Computed properties of ScPd2 (Fd-3m)

ScPd2 was derived from YbIr2 (Fd-3m) by replacing Ir by Pd, then replacing Yb by Sc.

We optimised the atoms and lattice with plane-wave r2SCAN in VASP, keeping the symmetry. For comparison we relaxed it with the hybrid HSE06 (VASP) and PBEsol (ABINIT).

Computing times, on virtual CPUs of a shared Intel Xeon server
Method | k-points | One run
r2SCAN (VASP) | 8×8×8 | not given
PBEsol (ABINIT) | 8×8×8 | 3.6 min on 6 CPUs
v2-sregTM (VASP) | 8×8×8 | not given
TPSS (VASP) | 8×8×8 | not given
HSE06 (VASP) | 6×6×6 | not given
PBEsol+DMFT (w2dynamics) | 12×12×12 | not given
One run is the wall time to compute the 6-atom cell from scratch, at fixed geometry with those k-points, plus any analysis of its bands, orbitals and charges, which differs between methods. HSE06 (VASP) takes its exact exchange from every second k-point along each axis. DMFT's k-points and times are for primitive cells, which can have fewer atoms, and one run covers its bands and all the iterations of its loop.

A machine-learned potential finds that this structure, once disturbed, distorts and gains at least 47 meV per atom. HSE06 tends to make a metal's bands too wide and its moments too large, so a GGA is often nearer to measurement. The density of states is a broadened average over interpolated bands, and can be 20% or more from the value at the Fermi level itself.

The crystal is cubic (Fd-3m). Its primitive cell in JSON:
{"lattice_angstrom": [[0.0, 3.7259, 3.7259], [3.7259, 0.0, 3.7259], [3.7259, 3.7259, 0.0]], "species": ["Sc", "Sc", "Pd", "Pd", "Pd", "Pd"], "fractional": [[0.75, 0.75, 0.75], [0.5, 0.5, 0.5], [0.125, 0.125, 0.125], [0.625, 0.125, 0.125], [0.125, 0.125, 0.625], [0.125, 0.625, 0.125]]}

Formation energy (eV/atom): r2SCAN gives −0.699, HSE06 gives −0.799, PBEsol gives −0.687
Volume per atom (Å³): r2SCAN gives 17.24, HSE06 gives 17.27, PBEsol gives 16.80
Density of states at E_F (states/eV per atom): r2SCAN gives 0.68, HSE06 gives 0.46, PBEsol gives 0.71

It has no band gap in r2SCAN, and the states at the Fermi level are mainly Pd d and Sc d. It has none in HSE06 either. Dynamical mean-field theory (PBEsol+DMFT in w2dynamics; U = 5.1 eV and J = 0.7 eV on Pd d) describes the paramagnet at 600 K. Such results depend on U and J. The paramagnet is a Fermi liquid. It has a mass enhancement of 1.0 and no large unscreened d moment.

At 0 K, PBEsol in the program VASP finds it unstable, with imaginary vibration at the zone centre (down to 67i cm⁻¹).